Ag4AuSnBiSb (I212121)

This crystal was derived from Ag4InSnSb2 (P-4m2; itself made from Ag3In by substitution) by replacing In by Au, then replacing 50% of the Sb by Bi in an ordered pattern.

Method
VASP relaxed the cell in r2SCAN, with PBE PAW potentials (Ag, Sn_d, Sb, Au, Bi_d), a 450 eV cutoff, Gaussian smearing of 0.1 eV. A copy was also relaxed with PBEsol (VASP) and the machine-learned potential PET-MAD-S 1.6.

Computing times, on virtual CPUs of a shared Intel Xeon server
Method | k-points | One run
r2SCAN (VASP) | 6×6×6 | not given
r2SCAN (GPAW) | 6×6×6 | 28 min on 8 CPUs
PBEsol (VASP) | 6×6×6 | not given
r2SCAN+rVV10 (VASP) | 6×6×6 | not given
rMS-RPBEl (VASP) | 6×6×6 | not given
PET-MAD-S 1.6 | n/a | under 1 s on 1 CPU
One run is the wall time to compute the 16-atom cell from scratch, at fixed geometry with those k-points, plus any analysis of its bands, orbitals and charges, which differs between methods.

A machine-learned potential finds that this structure, once disturbed, distorts and gains at least 16 meV per atom. The density of states is a broadened average over interpolated bands, and can be 20% or more from the value at the Fermi level itself. The k-mesh alone can make changes of about 3% in the density of states, so its trend here is hardly resolved.

Properties
Property | r2SCAN | PBEsol | PET-MAD-S 1.6
Formation energy (eV/atom) | 0.121 | 0.055 | 0.121
Volume per atom (Å³) | 21.24 | 20.40 | 21.27
Density of states within 0.4 eV of E_F (states/eV per atom) | 0.34 | 0.35 | n/a

It has no band gap in r2SCAN.

Stability
At 0 K, PET-MAD-S 1.6 finds almost no stiffness against one strain. In r2SCAN it is unstable against its elements.

Structure
data_Ag4AuSnBiSb
_symmetry_space_group_name_H-M 'I212121'
_symmetry_Int_Tables_number 24
_cell_length_a 6.124
_cell_length_b 6.148
_cell_length_c 18.054
_cell_angle_alpha 90
_cell_angle_beta 90
_cell_angle_gamma 90
loop_
_atom_site_label
_atom_site_fract_x
_atom_site_fract_y
_atom_site_fract_z
Ag1 0 0.25 0.878
Ag2 0 0.25 0.3668
Ag3 0.2509 0 0.25
Ag4 0.25 0.0088 0
Au1 0.7412 0 0.25
Sn1 0.25 0.52 0
Sb1 0 0.25 0.6412
Bi1 0 0.25 0.1331